Relaxed structures: TiSn2S2Se4

The amount of Nb in TiSn2S2Se4 was varied, by putting it in place of one Sn atom (next to 6 S) in cells of 36 and 18 atoms. In each cell the atoms and the lattice relaxed.

Nb substituting for Sn (next to 6 S) in TiSn2S2Se4 (P3m1), 12.5% Nb, relaxed in PBE+D3(BJ) (GPAW):
{"group": "P3m1", "cell": {"a": 7.34, "c": 17.612}, "sites": [["Nb", "1a", 0, 0, 0.3226], ["S", "1b", "1/3", "2/3", 0.2548], ["S", "1c", "2/3", "1/3", 0.4234], ["S", "3d", 0.1548, 0.3096, 0.4189], ["S", "3d", 0.3263, 0.1632, 0.2557], ["Se", "1b", "1/3", "2/3", 0.5776], ["Se", "1b", "1/3", "2/3", 0.9072], ["Se", "1c", "2/3", "1/3", 0.0941], ["Se", "1c", "2/3", "1/3", 0.7462], ["Se", "3d", 0.1664, 0.3329, 0.7458], ["Se", "3d", 0.1665, 0.3331, 0.0937], ["Se", "3d", 0.3338, 0.1669, 0.5779], ["Se", "3d", 0.334, 0.167, 0.907], ["Sn", "1a", 0, 0, 0.0002], ["Sn", "3d", 0.0065, 0.5033, 0.3429], ["Sn", "3d", 0.5, 0.0001, 0.0007], ["Ti", "1a", 0, 0, 0.662], ["Ti", "3d", 0.5002, 0.0004, 0.6613]]}

Nb substituting for Sn (next to 6 S) in TiSn2S2Se4 (P3m1), 25% Nb, spin-polarized, relaxed in PBE+D3(BJ) (GPAW):
18
Lattice="3.6134 0 0 -1.8067 3.1293 0 0 0 35.3822" pbc="T T T"
Sn 0 0 0.124
Se 0 2.086 1.786
S 1.807 1.043 4.534
Nb 0 0 5.954
S 0 2.086 7.375
Se 1.807 1.043 10.092
Ti 0 0 11.597
Se 0 2.086 13.103
Se 1.807 1.043 15.943
Sn 0 0 17.609
Se 0 2.086 19.271
S 1.807 1.043 22.189
Sn 0 0 23.686
S 0 2.086 25.182
Se 1.807 1.043 27.981
Ti 0 0 29.486
Se 0 2.086 30.994
Se 1.807 1.043 33.841
